Relaxed structures: Sc2Mn3Fe

In Sc2Mn3Fe, every Sc atom was replaced by Ti or Lu. Each began in the structure of Sc2Mn3Fe, and the atoms and the lattice relaxed within its symmetry.

Sc2Mn3Fe (R-3m), spin-polarized, relaxed in r2SCAN (doubtful):
{"group": "R-3m", "cell": {"a": 4.852, "c": 12.488}, "sites": [["Fe", "3a", 0, 0, 0], ["Mn", "9d", 0, 0.5, 0.5], ["Sc", "6c", 0, 0, 0.3767]]}

Sc2Mn3Fe (R-3m), spin-polarized, relaxed in HSE06 (doubtful):
{"group": "R-3m", "cell": {"a": 5.41, "c": 13.397}, "sites": [["Fe", "3a", 0, 0, 0], ["Mn", "9d", 0, 0.5, 0.5], ["Sc", "6c", 0, 0, 0.3741]]}

Ti2Mn3Fe (R-3m), spin-polarized, relaxed in r2SCAN (doubtful):
{"group": "R-3m", "cell": {"a": 4.867, "c": 11.624}, "sites": [["Fe", "3a", 0, 0, 0], ["Mn", "9d", 0, 0.5, 0.5], ["Ti", "6c", 0, 0, 0.375]]}

Lu2Mn3Fe (R-3m), spin-polarized, relaxed in r2SCAN (doubtful):
{"group": "R-3m", "cell": {"a": 5.369, "c": 13.3}, "sites": [["Fe", "3a", 0, 0, 0], ["Lu", "6c", 0, 0, 0.3753], ["Mn", "9d", 0, 0.5, 0.5]]}

Lu2Mn3Fe (R-3m), spin-polarized, relaxed in HSE06 (doubtful):
{"group": "R-3m", "cell": {"a": 5.585, "c": 13.845}, "sites": [["Fe", "3b", 0, 0, 0.5], ["Lu", "6c", 0, 0, 0.1252], ["Mn", "9e", 0, 0.5, 0]]}

Ti2Mn3Fe (R-3m), held on the lattice of Sc2Mn3Fe, spin-polarized, relaxed in PBEsol:
{"group": "R-3m", "cell": {"a": 4.766, "c": 12.247}, "sites": [["Fe", "3b", 0, 0, 0.5], ["Mn", "9e", 0, 0.5, 0], ["Ti", "6c", 0, 0, 0.1226]]}

Ti2Mn3Fe (R-3m), held on the lattice of Sc2Mn3Fe, spin-polarized, relaxed in r2SCAN (doubtful):
{"group": "R-3m", "cell": {"a": 4.852, "c": 12.488}, "sites": [["Fe", "3a", 0, 0, 0], ["Mn", "9d", 0, 0.5, 0.5], ["Ti", "6c", 0, 0, 0.3762]]}
